Crystal record: GeTi4C4Sn (I-4)

GeTi4C4Sn was modelled from GeSi4C4Sn (I-4; itself made from SiC by substitution) by replacing Si by Ta, then replacing Ta by Ti.

We optimised the atoms and lattice with plane-wave r2SCAN in VASP, keeping the symmetry. We then ran the hybrid HSE06 (VASP) on the result. For comparison we relaxed it with PBEsol (VASP) and the machine-learned potential MACE-MPA-0.

Computing times, on virtual CPUs of a shared AMD EPYC server
Method | k-points | One run
r2SCAN (VASP) | 7×7×7 | not given
r2SCAN (GPAW) | 7×7×7 | 7.7 min on 8 CPUs
PBEsol (VASP) | 7×7×7 | not given
revTPSS (VASP) | 7×7×7 | not given
MGGAC (VASP) | 7×7×7 | not given
HSE06 (VASP) | 6×6×6 | not given
MACE-MPA-0 | n/a | under 1 s on 1 CPU
One run is the wall time to compute the 10-atom cell from scratch, at fixed geometry with those k-points, plus any analysis of its bands, orbitals and charges, which differs between methods. HSE06 (VASP) takes its exact exchange from every second k-point along each axis.

The formation energy's elemental references include diamond-cubic C.

Property | Method and value
Band gap (eV) | r2SCAN gives 0.67, HSE06 gives 1.00, PBEsol gives 0.33
Formation energy (eV/atom) | r2SCAN gives 0.010, PBEsol gives 0.172, MACE-MPA-0 gives 0.182
Volume per atom (Å³) | r2SCAN gives 15.43, PBEsol gives 15.08, MACE-MPA-0 gives 15.33
Bulk modulus (GPa) | MACE-MPA-0 gives 108
Harmonic-mean electron mass (m_e) | r2SCAN gives 1.264, PBEsol gives 1.271

In r2SCAN the gap is direct; the valence edge is mainly Ti d and Ge p; the conduction edge is mainly Ti d.

At 0 K, MACE-MPA-0 finds it unstable, with imaginary vibration in a supercell of 80 atoms (down to 67i cm⁻¹).

The crystal is tetragonal, I-4 (No. 82), with a = 7.818 Å, c = 5.048 Å. Its sites are C 8g (0.300, 0.398, 0.231); Ti 8g (0.117, 0.271, 0.448); Ge 2d (1/2, 0, 1/4); Sn 2a (0, 0, 0). Ti has 3 C at 2.02 to 2.06 and 1 Ge at 2.52 Å; Sn has 4 C at 2.22 Å.